Relaxed structures: CoAu2Cu3

Biaxial strain was applied to CoAu2Cu3 in the (001) plane. Positive strain is tensile. Indices refer to the conventional cell of the ordered crystal (P2/m). The atoms and the rest of the lattice relaxed, so that the only stress is the imposed one.

CoAu2Cu3 (P2/m), spin-polarized, relaxed in PBE (VASP):
{"group": "P2/m", "cell": {"a": 4.609, "b": 2.727, "c": 6.734, "beta": 99.0}, "sites": [["Au", "2n", 0.2355, 0.5, 0.3326], ["Co", "1a", 0, 0, 0], ["Cu", "1e", 0.5, 0.5, 0], ["Cu", "2m", 0.2689, 0, 0.6913]]}

CoAu2Cu3 (P2/m), -0.5% biaxial strain in the (001) plane, spin-polarized, relaxed in PBE (VASP):
{"group": "P2/m", "cell": {"a": 4.589, "b": 2.712, "c": 6.756, "beta": 98.86}, "sites": [["Au", "2n", 0.2353, 0.5, 0.3327], ["Co", "1a", 0, 0, 0], ["Cu", "1e", 0.5, 0.5, 0], ["Cu", "2m", 0.2692, 0, 0.6915]]}

CoAu2Cu3 (P2/m), +0.5% biaxial strain in the (001) plane, spin-polarized, relaxed in PBE (VASP):
{"group": "P2/m", "cell": {"a": 4.635, "b": 2.74, "c": 6.716, "beta": 99.47}, "sites": [["Au", "2n", 0.2391, 0.5, 0.3321], ["Co", "1a", 0, 0, 0], ["Cu", "1e", 0.5, 0.5, 0], ["Cu", "2m", 0.2648, 0, 0.6907]]}

CoAu2Cu3 (P2/m), +1% biaxial strain in the (001) plane, spin-polarized, relaxed in PBE (VASP):
{"group": "P2/m", "cell": {"a": 4.658, "b": 2.753, "c": 6.693, "beta": 99.62}, "sites": [["Au", "2n", 0.2397, 0.5, 0.3318], ["Co", "1a", 0, 0, 0], ["Cu", "1e", 0.5, 0.5, 0], ["Cu", "2m", 0.2637, 0, 0.6903]]}

CoAu2Cu3 (P2/m), +1% biaxial strain in the (001) plane, other dimensions held, spin-polarized, relaxed in PBE (VASP):
{"group": "P2/m", "cell": {"a": 4.658, "b": 2.753, "c": 6.739, "beta": 99.36}, "sites": [["Au", "2n", 0.2389, 0.5, 0.3313], ["Co", "1a", 0, 0, 0], ["Cu", "1e", 0.5, 0.5, 0], ["Cu", "2m", 0.2647, 0, 0.6902]]}
